HfPdPb (Pnma)

This crystal was derived from HfCuSi (Pnma) by replacing Si by Pb, then replacing Cu by Pd.

Method
We optimised the atoms and lattice with plane-wave r2SCAN in VASP, keeping the symmetry. For comparison we relaxed it with PBEsol (VASP) and the machine-learned potential PET-OMat-S.

Computing times, on virtual CPUs of a shared AMD EPYC server
Method | k-points | One run
r2SCAN (VASP) | 5×8×4 | not given
r2SCAN (GPAW) | 5×8×4 | 10 min on 8 CPUs
PBEsol (VASP) | 5×8×4 | not given
MGGAC (VASP) | 5×8×4 | not given
PET-OMat-S | n/a | under 1 s on 1 CPU
One run is the wall time to compute the 12-atom cell from scratch, at fixed geometry with those k-points, plus any analysis of its bands, orbitals and charges, which differs between methods.

The density of states is a broadened average over interpolated bands, and can be 20% or more from the value at the Fermi level itself.

Structure
data_HfPdPb
_symmetry_space_group_name_H-M 'Pnma'
_symmetry_Int_Tables_number 62
_cell_length_a 6.994
_cell_length_b 3.982
_cell_length_c 9.093
_cell_angle_alpha 90
_cell_angle_beta 90
_cell_angle_gamma 90
loop_
_atom_site_label
_atom_site_fract_x
_atom_site_fract_y
_atom_site_fract_z
Pb1 0.3498 0.25 0.1056
Pd1 0.2535 0.25 0.4031
Hf1 0.0079 0.75 0.1513

Properties
Method | Formation energy (eV/atom) | Volume per atom (Å³) | Bulk modulus (GPa) | Density of states within 0.4 eV of E_F (states/eV per atom)
r2SCAN | −0.294 | 21.10 | n/a | 0.48
PBEsol | −0.284 | 20.51 | n/a | 0.54
PET-OMat-S | −0.231 | 21.77 | 76 | n/a

It has no band gap in r2SCAN, and the states at the Fermi level are mainly Hf d and Pd d.

Stability
At 0 K, PET-OMat-S finds no imaginary vibration in a supercell of 24 atoms.